Relaxed structures: Li2TaNbO6

In Li2TaNbO6, every Ta atom was replaced by V, Sb or Bi. Each began in the structure of Li2TaNbO6, and the atoms and the lattice relaxed within its symmetry.

Li2VNbO6 (R3), held on the lattice of Li2TaNbO6, relaxed in PBE (VASP):
{"group": "R3", "cell": {"a": 5.188, "c": 13.96}, "sites": [["Li", "3a", 0, 0, 0.2951], ["Li", "3a", 0, 0, 0.7804], ["Nb", "3a", 0, 0, 0.0065], ["O", "9b", 0.0092, 0.611, 0.2296], ["O", "9b", 0.0559, 0.3451, 0.0657], ["V", "3a", 0, 0, 0.5084]]}
